Relaxed structures: CoAg2Cu2

Biaxial strain was applied to CoAg2Cu2 in the (0001) plane. Positive strain is tensile. The atoms and the rest of the lattice relaxed, so that the only stress is the imposed one.

CoAg2Cu2 (R3m), spin-polarized, relaxed in r2SCAN (VASP):
{"group": "R3m", "cell": {"a": 2.709, "c": 32.857}, "sites": [["Ag", "3a", 0, 0, 0.001], ["Ag", "3a", 0, 0, 0.1986], ["Co", "3a", 0, 0, 0.4036], ["Cu", "3a", 0, 0, 0.5999], ["Cu", "3a", 0, 0, 0.7969]]}

CoAg2Cu2 (R3m), +0.5% biaxial strain in the (0001) plane, spin-polarized, relaxed in PBEsol (VASP):
{"group": "R3m", "cell": {"a": 2.698, "c": 32.205}, "sites": [["Ag", "3a", 0, 0, 0.8016], ["Ag", "3a", 0, 0, 0.9984], ["Co", "3a", 0, 0, 0.5965], ["Cu", "3a", 0, 0, 0.2036], ["Cu", "3a", 0, 0, 0.3999]]}

CoAg2Cu2 (R3m), +1% biaxial strain in the (0001) plane, spin-polarized, relaxed in PBEsol (VASP):
{"group": "R3m", "cell": {"a": 2.711, "c": 32.076}, "sites": [["Ag", "3a", 0, 0, 0.0016], ["Ag", "3a", 0, 0, 0.1985], ["Co", "3a", 0, 0, 0.4035], ["Cu", "3a", 0, 0, 0.6001], ["Cu", "3a", 0, 0, 0.7964]]}

CoAg2Cu2 (R3m), +1.5% biaxial strain in the (0001) plane, spin-polarized, relaxed in PBEsol (VASP):
{"group": "R3m", "cell": {"a": 2.725, "c": 31.948}, "sites": [["Ag", "3a", 0, 0, 0.0015], ["Ag", "3a", 0, 0, 0.1985], ["Co", "3a", 0, 0, 0.4035], ["Cu", "3a", 0, 0, 0.6001], ["Cu", "3a", 0, 0, 0.7964]]}

CoAg2Cu2 (R3m), +1.5% biaxial strain in the (0001) plane, spin-polarized, relaxed in r2SCAN (VASP):
{"group": "R3m", "cell": {"a": 2.75, "c": 32.468}, "sites": [["Ag", "3a", 0, 0, 0.0009], ["Ag", "3a", 0, 0, 0.1987], ["Co", "3a", 0, 0, 0.4036], ["Cu", "3a", 0, 0, 0.5998], ["Cu", "3a", 0, 0, 0.7969]]}

CoAg2Cu2 (R3m), +1.5% biaxial strain in the (0001) plane, other dimensions held, spin-polarized, relaxed in PBEsol (VASP):
{"group": "R3m", "cell": {"a": 2.725, "c": 32.337}, "sites": [["Ag", "3a", 0, 0, 0.0016], ["Ag", "3a", 0, 0, 0.1984], ["Co", "3a", 0, 0, 0.4035], ["Cu", "3a", 0, 0, 0.6001], ["Cu", "3a", 0, 0, 0.7963]]}
